Hf2ZrNi2Si3 (C2/m)

The starting structure is that of Hf3Ni2Si3 (Cmcm), with 1/3 of the Hf replaced by Zr in one ordered arrangement.

How was it computed?
Our DFT code relaxed the cell in r2SCAN, with our DFT code's soft PAW datasets, plane waves to 500 eV, Gaussian smearing of 0.1 eV. A copy was also relaxed with PBEsol (our DFT code) and the machine-learned potential PET-OMat-S.

Computing times, on virtual CPUs of a shared AMD EPYC server
Method | k-points | One run
r2SCAN (our DFT code) | 8×8×2 | 2.4 min on 1 CPU
r2SCAN (VASP) | 8×8×2 | not given
PBEsol (our DFT code) | 8×8×2 | 2 min on 1 CPU
TM (VASP) | 8×8×2 | not given
r2SCAN+rVV10 (our DFT code) | 8×8×2 | 61 s on 2 CPUs
HSE06 (our DFT code) | 8×8×2 | 87 s on 8 CPUs
PET-OMat-S | n/a | under 1 s on 1 CPU
One run is the wall time to compute the 16-atom cell from scratch, at fixed geometry with those k-points, plus any analysis of its bands, orbitals and charges, which differs between methods.

The properties listed below are for a state with no moment on Ni. The density of states is a broadened average over interpolated bands, and can be 20% or more from the value at the Fermi level itself.

What does the calculation predict?
Formation energy (eV/atom): r2SCAN gives −0.922, PBEsol gives −0.963, PET-OMat-S gives −0.886
Bulk modulus (GPa): PBEsol gives 177, PET-OMat-S gives 161
Density of states within 0.4 eV of E_F (states/eV per atom): r2SCAN gives 0.49, PBEsol gives 0.53
Shear modulus (GPa): PBEsol gives 99, PET-OMat-S gives 90

The hybrid HSE06 in our DFT code disagrees on the density of states within 0.4 eV of E_F, giving 0.35 states/eV per atom.

What is known of its stability?
At 0 K, PBEsol finds no imaginary vibration at the zone centre.

Where are the atoms?
{"space_group": "C2/m (No. 12)", "abc_angstrom": [9.841, 3.834, 12.906], "angles": [90, 90.07, 90], "sites": [["Si", "4i", 0.1618, 0, 0.2482], ["Si", "4i", 0.889, 0, 0.0407], ["Si", "4i", 0.1132, 0, 0.5406], ["Ni", "4i", 0.2816, 0, 0.4102], ["Ni", "4i", 0.2813, 0, 0.0866], ["Zr", "4i", 0.574, 0, 0.3816], ["Hf", "4i", 0.1336, 0, 0.7508], ["Hf", "4i", 0.5735, 0, 0.1168]]}